Monoclinic Ca5MnSe6 from first principles

The starting structure is a calculated one from the Alexandria database (agm006137186).

Method
We optimised the atoms and lattice with plane-wave HSE06 in VASP, keeping the symmetry. For comparison we relaxed it with r2SCAN (VASP), the machine-learned potential MACE-MPA-0 and PBEsol (GPAW).

Computing times, on virtual CPUs of a shared AMD EPYC server
Method | k-points | One run
HSE06 (VASP) | 2×2×2 | not given
PBEsol (GPAW) | 5×5×4 | 16 min on 8 CPUs
r2SCAN (VASP) | 5×5×4 | not given
MACE-MPA-0 | n/a | under 1 s on 1 CPU
PBEsol+DMFT (w2dynamics) | 6×6×6 | not given
One run is the wall time to compute the 12-atom cell from scratch, at fixed geometry with those k-points, plus any analysis of its bands, orbitals and charges, which differs between methods. Semilocal runs correct the energies, forces and stresses of HSE06 (VASP) for a coarse k-mesh, and a single run's time leaves them out. DMFT's k-points and times are for primitive cells, which can have fewer atoms, and one run covers its bands and all the iterations of its loop.

The formation energy's elemental references include antiferromagnetic fcc Mn. The HSE06 k-mesh is coarse, which can put its gap about 0.05 eV off. The spins were started parallel, and another order may lie lower.

Structure
The crystal is monoclinic (C2/m). Its primitive cell in extended XYZ format, in Å:
12
Lattice="3.5933 -6.2281 -0.0009 3.5933 6.2281 -0.0009 -2.3936 0 6.7748" pbc="T T T"
Ca 0 0 0
Ca 3.593 -2.087 -0.001
Ca 3.593 2.087 -0.001
Ca 2.397 -4.156 3.386
Ca 2.397 4.156 3.386
Mn 2.397 0 3.386
Se 0.091 0 5.024
Se 4.702 0 1.749
Se 3.555 -2.008 5.036
Se 1.238 2.008 1.737
Se 1.238 -2.008 1.737
Se 3.555 2.008 5.036

Ca has 6 Se at 2.93 to 3.04 Å; Mn has 6 Se at 2.83 to 2.85 Å.

Properties
Property | HSE06 | r2SCAN | MACE-MPA-0 | PBEsol
Band gap (eV) | 2.87 | 2.12 | n/a | 1.11
Formation energy (eV/atom) | −1.995 | −2.059 | −1.737 | −1.705
Spin moment per atom (μB) | 0.42 | 0.42 | n/a | 0.42
Volume per atom (Å³) | 25.27 | 25.23 | 25.65 | 24.32
Bulk modulus (GPa) | n/a | n/a | 51 | n/a

In HSE06 the conduction edge is mainly Ca d and Mn d. Dynamical mean-field theory (PBEsol+DMFT in w2dynamics; U = 6 eV and J = 0.76 eV on Mn d; a static U of 3 eV on Se p) describes the paramagnet at 600 K. Such results depend on U and J, and a gap is typically 0.6 eV off. The paramagnet is an insulator, whose states are 16% Mn d just below the gap and 1% just above. It has a gap of about 2.8 eV and unscreened d moments of up to 4.9 μB.

Stability
At 0 K, MACE-MPA-0 finds no imaginary vibration at the zone centre.